Relaxed structures: AuCu3Sn4

One point defect at a time was put into AuCu3Sn4: Cu vacancy (site 3 of 4); Sn vacancy (site 2 of 4); Cu-on-Au antisite. The perfect cell has 48 atoms. Its lattice was held, and the atoms relaxed.

AuCu3Sn4 (P-3m1), relaxed in r2SCAN:
{"group": "P-3m1", "cell": {"a": 4.194, "c": 20.612}, "sites": [["Au", "2c", 0, 0, 0.3703], ["Cu", "1a", 0, 0, 0], ["Cu", "1b", 0, 0, 0.5], ["Cu", "2c", 0, 0, 0.1206], ["Cu", "2c", 0, 0, 0.2406], ["Sn", "2d", "1/3", "2/3", 0.0601], ["Sn", "2d", "1/3", "2/3", 0.2991], ["Sn", "2d", "1/3", "2/3", 0.5592], ["Sn", "2d", "1/3", "2/3", 0.8198]]}

AuCu3Sn4 (P-3m1), relaxed in PBEsol:
{"group": "P-3m1", "cell": {"a": 4.175, "c": 20.457}, "sites": [["Au", "2c", 0, 0, 0.3703], ["Cu", "1a", 0, 0, 0], ["Cu", "1b", 0, 0, 0.5], ["Cu", "2c", 0, 0, 0.1206], ["Cu", "2c", 0, 0, 0.2408], ["Sn", "2d", "1/3", "2/3", 0.0601], ["Sn", "2d", "1/3", "2/3", 0.2993], ["Sn", "2d", "1/3", "2/3", 0.5594], ["Sn", "2d", "1/3", "2/3", 0.8199]]}

A neutral Cu vacancy (site 3 of 4) in AuCu3Sn4 (P-3m1), 48-atom cell, relaxed in r2SCAN:
{"group": "P31m", "cell": {"a": 7.265, "c": 20.612}, "sites": [["Au", "1a", 0, 0, 0.3697], ["Au", "1a", 0, 0, 0.6293], ["Au", "2b", "1/3", "2/3", 0.3691], ["Au", "2b", "1/3", "2/3", 0.6294], ["Cu", "1a", 0, 0, 0.0001], ["Cu", "1a", 0, 0, 0.1221], ["Cu", "1a", 0, 0, 0.5002], ["Cu", "1a", 0, 0, 0.7593], ["Cu", "1a", 0, 0, 0.8798], ["Cu", "2b", "1/3", "2/3", 0.0006], ["Cu", "2b", "1/3", "2/3", 0.1212], ["Cu", "2b", "1/3", "2/3", 0.2409], ["Cu", "2b", "1/3", "2/3", 0.4993], ["Cu", "2b", "1/3", "2/3", 0.7592], ["Cu", "2b", "1/3", "2/3", 0.8796], ["Sn", "3c", 0, 0.3192, 0.2975], ["Sn", "3c", 0, 0.3332, 0.0618], ["Sn", "3c", 0, 0.3334, 0.8199], ["Sn", "3c", 0, 0.3337, 0.5584], ["Sn", "3c", 0, 0.6664, 0.9403], ["Sn", "3c", 0, 0.6666, 0.4398], ["Sn", "3c", 0, 0.6669, 0.7005], ["Sn", "3c", 0, 0.6759, 0.1817]]}

A neutral Cu vacancy (site 3 of 4) in AuCu3Sn4 (P-3m1), 48-atom cell, relaxed in PBEsol:
{"group": "P31m", "cell": {"a": 7.231, "c": 20.457}, "sites": [["Au", "1a", 0, 0, 0.3699], ["Au", "1a", 0, 0, 0.6292], ["Au", "2b", "1/3", "2/3", 0.3691], ["Au", "2b", "1/3", "2/3", 0.6293], ["Cu", "1a", 0, 0, 0.0003], ["Cu", "1a", 0, 0, 0.1223], ["Cu", "1a", 0, 0, 0.5001], ["Cu", "1a", 0, 0, 0.7592], ["Cu", "1a", 0, 0, 0.8797], ["Cu", "2b", "1/3", "2/3", 0.0007], ["Cu", "2b", "1/3", "2/3", 0.1213], ["Cu", "2b", "1/3", "2/3", 0.241], ["Cu", "2b", "1/3", "2/3", 0.4992], ["Cu", "2b", "1/3", "2/3", 0.7591], ["Cu", "2b", "1/3", "2/3", 0.8796], ["Sn", "3c", 0, 0.319, 0.2974], ["Sn", "3c", 0, 0.3332, 0.0617], ["Sn", "3c", 0, 0.3334, 0.82], ["Sn", "3c", 0, 0.3337, 0.5586], ["Sn", "3c", 0, 0.6663, 0.4394], ["Sn", "3c", 0, 0.6665, 0.9405], ["Sn", "3c", 0, 0.6668, 0.7003], ["Sn", "3c", 0, 0.6761, 0.1819]]}

A neutral Sn vacancy (site 2 of 4) in AuCu3Sn4 (P-3m1), 48-atom cell, relaxed in r2SCAN:
{"group": "P31m", "cell": {"a": 7.265, "c": 20.612}, "sites": [["Au", "3c", 0, 0.3333, 0.6295], ["Au", "3c", 0, 0.3417, 0.3696], ["Cu", "3c", 0, 0.3313, 0.4995], ["Cu", "3c", 0, 0.3336, 0.7594], ["Cu", "3c", 0, 0.3336, 0.8798], ["Cu", "3c", 0, 0.3377, 0.2404], ["Cu", "3c", 0, 0.3379, 0.0007], ["Cu", "3c", 0, 0.3389, 0.1208], ["Sn", "1a", 0, 0, 0.4374], ["Sn", "1a", 0, 0, 0.7013], ["Sn", "1a", 0, 0, 0.9415], ["Sn", "2b", "1/3", "2/3", 0.1807], ["Sn", "2b", "1/3", "2/3", 0.4407], ["Sn", "2b", "1/3", "2/3", 0.7012], ["Sn", "2b", "1/3", "2/3", 0.9416], ["Sn", "3c", 0, 0.6664, 0.5585], ["Sn", "3c", 0, 0.667, 0.8197], ["Sn", "3c", 0, 0.6745, 0.0626], ["Sn", "3c", 0, 0.6763, 0.2965]]}

A neutral Sn vacancy (site 2 of 4) in AuCu3Sn4 (P-3m1), 48-atom cell, relaxed in PBEsol:
{"group": "P31m", "cell": {"a": 7.231, "c": 20.457}, "sites": [["Au", "3c", 0, 0.3334, 0.6294], ["Au", "3c", 0, 0.3415, 0.3695], ["Cu", "3c", 0, 0.3312, 0.4995], ["Cu", "3c", 0, 0.3335, 0.8798], ["Cu", "3c", 0, 0.3335, 0.7593], ["Cu", "3c", 0, 0.3369, 0.2404], ["Cu", "3c", 0, 0.3376, 0.121], ["Cu", "3c", 0, 0.3379, 0.0008], ["Sn", "1a", 0, 0, 0.4371], ["Sn", "1a", 0, 0, 0.701], ["Sn", "1a", 0, 0, 0.9416], ["Sn", "2b", "1/3", "2/3", 0.1806], ["Sn", "2b", "1/3", "2/3", 0.4405], ["Sn", "2b", "1/3", "2/3", 0.7009], ["Sn", "2b", "1/3", "2/3", 0.9415], ["Sn", "3c", 0, 0.6664, 0.5587], ["Sn", "3c", 0, 0.667, 0.8199], ["Sn", "3c", 0, 0.6739, 0.0629], ["Sn", "3c", 0, 0.6759, 0.2965]]}

A neutral Cu-on-Au antisite in AuCu3Sn4 (P-3m1), 48-atom cell, relaxed in r2SCAN:
{"group": "P31m", "cell": {"a": 7.265, "c": 20.612}, "sites": [["Au", "1a", 0, 0, 0.628], ["Au", "2b", "1/3", "2/3", 0.3704], ["Au", "2b", "1/3", "2/3", 0.6284], ["Cu", "1a", 0, 0, 0.0009], ["Cu", "1a", 0, 0, 0.1223], ["Cu", "1a", 0, 0, 0.2441], ["Cu", "1a", 0, 0, 0.3703], ["Cu", "1a", 0, 0, 0.4964], ["Cu", "1a", 0, 0, 0.7586], ["Cu", "1a", 0, 0, 0.8794], ["Cu", "2b", "1/3", "2/3", 0.0006], ["Cu", "2b", "1/3", "2/3", 0.1218], ["Cu", "2b", "1/3", "2/3", 0.242], ["Cu", "2b", "1/3", "2/3", 0.4986], ["Cu", "2b", "1/3", "2/3", 0.7587], ["Cu", "2b", "1/3", "2/3", 0.8794], ["Sn", "3c", 0, 0.3246, 0.3028], ["Sn", "3c", 0, 0.333, 0.8195], ["Sn", "3c", 0, 0.3332, 0.0612], ["Sn", "3c", 0, 0.3333, 0.5571], ["Sn", "3c", 0, 0.6666, 0.1822], ["Sn", "3c", 0, 0.6668, 0.6998], ["Sn", "3c", 0, 0.667, 0.9401], ["Sn", "3c", 0, 0.6757, 0.4374]]}

A neutral Cu-on-Au antisite in AuCu3Sn4 (P-3m1), 48-atom cell, relaxed in PBEsol:
{"group": "P31m", "cell": {"a": 7.231, "c": 20.457}, "sites": [["Au", "1a", 0, 0, 0.628], ["Au", "2b", "1/3", "2/3", 0.3704], ["Au", "2b", "1/3", "2/3", 0.6284], ["Cu", "1a", 0, 0, 0.0009], ["Cu", "1a", 0, 0, 0.1223], ["Cu", "1a", 0, 0, 0.2441], ["Cu", "1a", 0, 0, 0.3703], ["Cu", "1a", 0, 0, 0.4965], ["Cu", "1a", 0, 0, 0.7585], ["Cu", "1a", 0, 0, 0.8794], ["Cu", "2b", "1/3", "2/3", 0.0006], ["Cu", "2b", "1/3", "2/3", 0.1218], ["Cu", "2b", "1/3", "2/3", 0.2422], ["Cu", "2b", "1/3", "2/3", 0.4986], ["Cu", "2b", "1/3", "2/3", 0.7586], ["Cu", "2b", "1/3", "2/3", 0.8794], ["Sn", "3c", 0, 0.3246, 0.3029], ["Sn", "3c", 0, 0.3331, 0.8195], ["Sn", "3c", 0, 0.3333, 0.0612], ["Sn", "3c", 0, 0.3334, 0.5573], ["Sn", "3c", 0, 0.6664, 0.1821], ["Sn", "3c", 0, 0.6668, 0.6996], ["Sn", "3c", 0, 0.667, 0.9402], ["Sn", "3c", 0, 0.6758, 0.4372]]}
